Relaxed structures: Cu2O

Hydrostatic pressure was applied to Cu2O. The atoms and the lattice relaxed at each pressure.

Cu2O (Pn-3m), at 3 GPa, relaxed in PBEsol (VASP):
{"group": "Pn-3m", "origin": 2, "cell": {"a": 4.201}, "sites": [["Cu", "4c", 0, 0, 0.5], ["O", "2a", 0.25, 0.25, 0.25]]}

Cu2O (Pn-3m), at 3 GPa, relaxed in PBEsol+D3(BJ) (GPAW):
{"group": "Pn-3m", "origin": 2, "cell": {"a": 4.183}, "sites": [["Cu", "4c", 0, 0, 0.5], ["O", "2a", 0.25, 0.25, 0.25]]}

Cu2O (Pn-3m), at 6 GPa, relaxed in PBEsol (VASP) (doubtful):
{"group": "Pn-3m", "origin": 2, "cell": {"a": 4.173}, "sites": [["Cu", "4c", 0, 0, 0.5], ["O", "2a", 0.25, 0.25, 0.25]]}

Cu2O (Pn-3m), at 6 GPa, relaxed in PBEsol+D3(BJ) (GPAW):
{"group": "Pn-3m", "origin": 2, "cell": {"a": 4.157}, "sites": [["Cu", "4c", 0, 0, 0.5], ["O", "2a", 0.25, 0.25, 0.25]]}

Cu2O (Pn-3m), at 9 GPa, relaxed in PBEsol (VASP):
{"group": "Pn-3m", "origin": 2, "cell": {"a": 4.148}, "sites": [["Cu", "4c", 0, 0, 0.5], ["O", "2a", 0.25, 0.25, 0.25]]}

Cu2O (Pn-3m), at 9 GPa, relaxed in PBEsol+D3(BJ) (GPAW):
{"group": "Pn-3m", "origin": 2, "cell": {"a": 4.133}, "sites": [["Cu", "4c", 0, 0, 0.5], ["O", "2a", 0.25, 0.25, 0.25]]}
